Ba6ZrS8 (Fm-3m)

The starting structure is a calculated one, made by putting other elements into a structure from the Materials Project or the Crystallography Open Database and relaxing it with the learned potential PET-OMat.

Method
Structure relaxed by r2SCAN in our DFT code. Also run on that structure: the hybrid HSE06 (our DFT code). Relaxed separately: PBEsol (our DFT code) and the machine-learned potential PET-OMAD-S+D3(BJ).

Computing times, on virtual CPUs of a shared AMD EPYC server
Method | k-points | One run
r2SCAN (our DFT code) | 4×4×4 | 45 s on 1 CPU
PBEsol (our DFT code) | 4×4×4 | 25 s on 1 CPU
revTPSS (VASP) | 4×4×4 | not given
CAM-B3LYP (VASP) | 2×2×2 | not given
HSE06 (our DFT code) | 2×2×2 | 59 s on 1 CPU
HSE06+BSE (VASP) | 4×4×4 | not given
PET-OMAD-S+D3(BJ) | n/a | under 1 s on 1 CPU
One run is the wall time to compute the 15-atom cell from scratch, at fixed geometry with those k-points, plus any analysis of its bands, orbitals and charges, which differs between methods. The time of a method with +BSE in its name includes its semilocal bands and screening, but not the run whose gap it borrows.

The formation energy's elemental references include the S8 molecule.

Structure
Cubic, Fm-3m (No. 225), with a = 12.580 Å
S 8c (1/4, 1/4, 1/4), 24e (0, 0, 0.2096)
Zr 4a (0, 0, 0)
Ba 24d (0, 1/4, 1/4)

Ba has 6 S at 3.15 to 3.19 Å; Zr has 6 S at 2.64 Å.

Properties
Property | r2SCAN | HSE06 | PBEsol | PET-OMAD-S+D3(BJ)
Band gap (eV) | 2.61 | 3.17 | 2.11 | n/a
Formation energy (eV/atom) | −2.326 | n/a | −2.052 | −2.126
Volume per atom (Å³) | 33.18 | n/a | 31.80 | 30.89
Mean static permittivity | 13.0 | n/a | 14.0 | n/a
Bulk modulus (GPa) | n/a | n/a | 45 | 48
Harmonic-mean electron mass (m_e) | 0.623 | n/a | 0.566 | n/a
Mean electronic permittivity | 4.41 | n/a | 5.01 | n/a
Shear modulus (GPa) | n/a | n/a | 25 | 25
Debye temperature from elasticity (K) | n/a | n/a | 260 | 259

In r2SCAN the gap is direct; the valence edge is mainly S p; the conduction edge is mainly Ba d and Zr d. CAM-B3LYP typically makes a semiconductor's gap 2.5 eV too wide. The hybrid CAM-B3LYP in the program VASP disagrees on the band gap, giving 5.99 eV. Excitons were added by the Bethe-Salpeter equation (HSE06+BSE, in VASP), on r2SCAN bands moved rigidly to the gap of HSE06. In tests, such excitons' binding energies lay 10 to 90% above those of published calculations. The ions are held still. In a polar crystal their screening weakens the real binding, at times severalfold if it is well under 1 eV. The equation's k-mesh and limited bands can put its refractive index 5% off, or 10% near the absorption edge. HSE06's gap is often 1 to 3 eV too narrow in a wide-gap crystal, and about 1 eV in a thin film, which puts the excitons too low by as much, and an index up to 15% too high. In HSE06+BSE, the lowest direct exciton's binding energy is 0.54 eV, the lowest bright exciton's energy is 2.70 eV and the mean refractive index at 589 nm is 2.42. The binding energy counts from the smallest direct gap, and that exciton is dark or weak.

Stability
At 0 K, r2SCAN finds no imaginary vibration at the zone centre.